Relaxed structures: Cd5ZnSe6

One point defect at a time was put into Cd5ZnSe6: Se vacancy (site 1 of 4); Cd vacancy (site 3 of 3). The perfect cell has 24 atoms. Its lattice was held, and the atoms relaxed.

A neutral Se vacancy (site 1 of 4) in Cd5ZnSe6 (R3), 24-atom cell, relaxed in PBE:
23
Lattice="3.7454 6.4872 0 3.7454 -6.4872 0 0 -4.3248 -14.1336" pbc="T T T"
Cd 5.139 -4.292 -14.089
Cd 4.99 0.02 -13.947
Se 1.148 -2.288 -11.436
Se 5.09 -4.313 -11.346
Se 4.904 0.104 -11.258
Zn 3.709 2.202 -10.453
Cd 3.76 -6.524 -10.441
Cd 3.647 -2.181 -10.417
Se 3.645 2.235 -7.905
Se 3.651 -6.546 -7.733
Se 3.387 -2.167 -7.718
Cd 4.861 -4.253 -6.992
Cd 4.808 -0.033 -7.02
Cd 0.912 -2.198 -6.322
Se 4.953 -4.3 -4.273
Se 4.924 -0.006 -4.293
Cd 3.844 -6.972 -3.774
Cd 3.876 2.654 -3.731
Zn 4.335 -2.151 -3.261
Se 3.862 -6.546 -1.022
Se 3.883 2.21 -0.961
Se 3.819 -2.152 -0.868
Cd 1.362 2.112 -0.029

A neutral Cd vacancy (site 3 of 3) in Cd5ZnSe6 (R3), 24-atom cell, spin-polarized, relaxed in PBE:
23
Lattice="3.7454 6.4872 0 3.7454 -6.4872 0 0 -4.3248 -14.1336" pbc="T T T"
Cd 4.952 -4.277 -14.08
Cd 1.311 -2.15 -14.08
Cd 4.973 -0.06 -14.08
Se 5.12 -4.336 -11.359
Se 1.176 -2.266 -11.359
Se 4.94 0.115 -11.359
Cd 3.745 -6.487 -10.463
Cd 3.745 -2.162 -10.538
Zn 3.745 2.162 -10.506
Se 3.745 2.162 -7.974
Se 3.745 -2.162 -7.859
Se 3.745 -6.487 -7.775
Cd 5.025 -4.295 -6.863
Cd 1.259 -2.205 -6.863
Cd 4.952 0.012 -6.863
Se 4.969 -4.2 -4.215
Se 1.369 -2.203 -4.215
Se 4.899 -0.084 -4.215
Cd 3.745 -6.487 -3.498
Zn 3.745 -2.162 -3.471
Se 3.745 2.162 -0.969
Se 3.745 -2.162 -0.91
Se 3.745 -6.487 -0.801
